Relaxed structures: AuAg4CuSn4

Hydrostatic pressure was applied to AuAg4CuSn4. The atoms and the lattice relaxed at each pressure.

AuAg4CuSn4 (Pm), at 1 GPa, relaxed in PBEsol (VASP):
{"group": "Pm", "cell": {"a": 5.891, "b": 4.607, "c": 7.572, "beta": 96.44}, "sites": [["Ag", "1a", 0.2818, 0, 0.1963], ["Ag", "1a", 0.4559, 0, 0.8458], ["Ag", "1b", 0.3451, 0.5, 0.6253], ["Ag", "1b", 0.5526, 0.5, 0.3028], ["Au", "1a", 0.9346, 0, 0.8577], ["Cu", "1b", 0.0294, 0.5, 0.3213], ["Sn", "1a", 0.1203, 0, 0.5255], ["Sn", "1a", 0.7689, 0, 0.1831], ["Sn", "1b", 0.2104, 0.5, 0.9835], ["Sn", "1b", 0.801, 0.5, 0.6587]]}

AuAg4CuSn4 (Pm), at 2 GPa, relaxed in PBEsol (VASP):
{"group": "Pm", "cell": {"a": 5.861, "b": 4.592, "c": 7.549, "beta": 96.52}, "sites": [["Ag", "1a", 0.2811, 0, 0.1965], ["Ag", "1a", 0.4564, 0, 0.8453], ["Ag", "1b", 0.3443, 0.5, 0.625], ["Ag", "1b", 0.5526, 0.5, 0.3035], ["Au", "1a", 0.9357, 0, 0.8586], ["Cu", "1b", 0.0299, 0.5, 0.3201], ["Sn", "1a", 0.119, 0, 0.5252], ["Sn", "1a", 0.7681, 0, 0.1833], ["Sn", "1b", 0.2121, 0.5, 0.9833], ["Sn", "1b", 0.8009, 0.5, 0.6592]]}

AuAg4CuSn4 (Pm), at 4 GPa, relaxed in PBEsol (VASP):
{"group": "Pm", "cell": {"a": 5.814, "b": 4.562, "c": 7.507, "beta": 96.65}, "sites": [["Ag", "1a", 0.2803, 0, 0.1972], ["Ag", "1a", 0.4578, 0, 0.8443], ["Ag", "1b", 0.3427, 0.5, 0.6242], ["Ag", "1b", 0.5527, 0.5, 0.3048], ["Au", "1a", 0.9377, 0, 0.8601], ["Cu", "1b", 0.03, 0.5, 0.3179], ["Sn", "1a", 0.116, 0, 0.5246], ["Sn", "1a", 0.7668, 0, 0.1836], ["Sn", "1b", 0.2158, 0.5, 0.9829], ["Sn", "1b", 0.8001, 0.5, 0.6605]]}
